Relaxed structures: ZrTiO4

Films of ZrTiO4 with (001) faces were cut to different thicknesses. Each has the bulk's composition, and bare surfaces. Indices refer to the conventional cell of the ordered crystal (C2/m). On the tetragonal axes of the simpler crystal in which Ti and Zr aren't told apart, (001) is of the type {101}. The in-plane lattice was held at the bulk's, and all atoms relaxed.

ZrTiO4 (C2/m), relaxed in r2SCAN (VASP):
{"group": "C2/m", "cell": {"a": 10.925, "b": 3.938, "c": 7.739, "beta": 110.45}, "sites": [["O", "4i", 0.0798, 0, 0.1512], ["O", "4i", 0.0832, 0, 0.6786], ["O", "4i", 0.1697, 0.5, 0.4666], ["O", "4i", 0.1756, 0.5, 0.9619], ["Ti", "4i", 0.1334, 0, 0.9446], ["Zr", "4i", 0.1223, 0, 0.4288]]}

The (001) surface of ZrTiO4 (C2/m), 7.2 Å film, relaxed in r2SCAN (VASP):
12
Lattice="3.9378 0 0 -1.9689 5.4633 0 0 0 19.8141" pbc="T T F"
O 1.969 2.881 6.295
Zr 0 2.663 6.897
O 0 0.863 7.639
O 0 3.19 8.77
Ti 0 1.06 9.482
O 1.969 0.719 9.667
O 1.969 4.714 10.147
Ti 0 4.372 10.332
O 0 2.243 11.044
O 0 4.57 12.175
Zr 0 2.769 12.917
O 1.969 2.552 13.519

The (001) surface of ZrTiO4 (C2/m), 14.4 Å film, relaxed in r2SCAN (VASP):
24
Lattice="3.9378 0 0 -1.9689 5.4633 0 0 0 27.0336" pbc="T T F"
O 1.969 2.947 6.235
Zr 0 2.811 6.867
O 0 1.078 7.784
O 0 3.744 8.545
Ti 0 1.019 9.597
O 1.969 0.77 9.818
Ti 0 4.359 10.297
O 1.969 4.722 10.278
O 0 2.436 10.851
O 0 4.536 12.291
O 1.969 2.024 13.041
Zr 0 2.558 12.965
O 0 0.662 13.993
Zr 1.969 0.128 14.069
O 0 3.613 14.743
O 1.969 0.25 16.182
Ti 0 3.79 16.736
O 1.969 3.427 16.756
O 0 1.916 17.216
Ti 1.969 1.666 17.437
O 0 4.405 18.489
O 1.969 1.608 19.249
Zr 0 5.338 20.166
O 1.969 5.202 20.798

The (001) surface of ZrTiO4 (C2/m), 14.4 Å film, relaxed in PBEsol (VASP):
24
Lattice="3.9188 0 0 -1.9594 5.4527 0 0 0 27.0336" pbc="T T F"
O 1.959 2.938 6.259
Zr 0 2.802 6.893
O 0 1.075 7.807
O 0 3.746 8.561
Ti 0 1.02 9.616
O 1.959 0.778 9.834
Ti 0 4.356 10.309
O 1.959 4.716 10.295
O 0 2.44 10.86
O 0 4.528 12.298
O 1.959 2.005 13.02
Zr 0 2.553 12.967
O 0 0.676 14.013
Zr 1.959 0.127 14.067
O 0 3.605 14.736
O 1.959 0.24 16.174
O 1.959 3.417 16.739
Ti 0 3.777 16.724
O 0 1.903 17.199
Ti 1.959 1.66 17.417
O 0 4.387 18.473
O 1.959 1.606 19.226
Zr 0 5.331 20.141
O 1.959 5.196 20.775

The (001) surface of ZrTiO4 (C2/m), 21.7 Å film, relaxed in r2SCAN (VASP):
36
Lattice="3.9378 0 0 -1.9689 5.4633 0 0 0 34.2531" pbc="T T F"
O 1.969 3.008 6.205
Zr 0 2.871 6.836
O 0 1.139 7.755
O 0 3.8 8.515
Ti 0 1.087 9.568
O 1.969 0.838 9.788
O 1.969 4.787 10.239
Ti 0 4.425 10.264
O 0 2.501 10.829
O 0 4.607 12.249
Zr 0 2.652 12.936
O 1.969 2.149 13.045
O 0 0.721 13.857
Zr 1.969 0.232 14.016
O 0 3.7 14.759
O 1.969 0.451 16.046
Ti 0 3.828 16.71
O 1.969 3.397 16.824
O 0 2.005 17.429
Ti 1.969 1.574 17.543
O 0 4.951 18.207
O 1.969 1.702 19.495
Zr 0 5.17 20.237
O 1.969 4.681 20.396
O 0 3.253 21.208
Zr 1.969 2.751 21.318
O 1.969 0.795 22.004
O 1.969 2.901 23.424
O 0 0.615 24.014
Ti 1.969 0.977 23.989
O 0 4.564 24.465
Ti 1.969 4.315 24.685
O 1.969 1.602 25.738
O 1.969 4.263 26.498
Zr 1.969 2.531 27.417
O 0 2.394 28.048

The (001) surface of ZrTiO4 (C2/m), 21.7 Å film, relaxed in PBEsol (VASP):
36
Lattice="3.9188 0 0 -1.9594 5.4527 0 0 0 34.2531" pbc="T T F"
O 1.959 3.012 6.242
Zr 0 2.875 6.876
O 0 1.147 7.789
O 0 3.811 8.547
Ti 0 1.101 9.599
O 1.959 0.857 9.815
Ti 0 4.435 10.291
O 1.959 4.796 10.27
O 0 2.518 10.851
O 0 4.613 12.271
O 1.959 2.139 13.03
Zr 0 2.659 12.952
O 0 0.751 13.902
Zr 1.959 0.243 14.03
O 0 3.703 14.763
O 1.959 0.449 16.055
Ti 0 3.82 16.711
O 1.959 3.391 16.819
O 0 2.001 17.434
Ti 1.959 1.571 17.542
O 0 4.943 18.198
O 1.959 1.688 19.49
Zr 0 5.149 20.223
O 1.959 4.641 20.351
O 0 3.252 21.223
Zr 1.959 2.732 21.302
O 1.959 0.778 21.982
O 1.959 2.874 23.402
O 0 0.596 23.983
Ti 1.959 0.956 23.962
O 0 4.534 24.438
Ti 1.959 4.29 24.654
O 1.959 1.581 25.706
O 1.959 4.245 26.464
Zr 1.959 2.517 27.377
O 0 2.379 28.011
